Relaxed structures: Co3NiSi8

In Co3NiSi8, a fraction x of the Ni atoms was replaced by Ru. Every composition used one cell of 24 atoms with 2 of these sites, and the atoms and the lattice relaxed.

Co3NiSi8 (Pm-3m), relaxed in PBEsol (GPAW):
{"group": "Pm-3m", "cell": {"a": 5.336}, "sites": [["Co", "3c", 0, 0.5, 0.5], ["Ni", "1a", 0, 0, 0], ["Si", "8g", 0.252, 0.252, 0.252]]}

Co3RuSi8 (Pm-3m), relaxed in PBEsol (GPAW):
{"group": "Pm-3m", "cell": {"a": 5.406}, "sites": [["Co", "3c", 0, 0.5, 0.5], ["Ru", "1a", 0, 0, 0], ["Si", "8g", 0.2577, 0.2577, 0.2577]]}
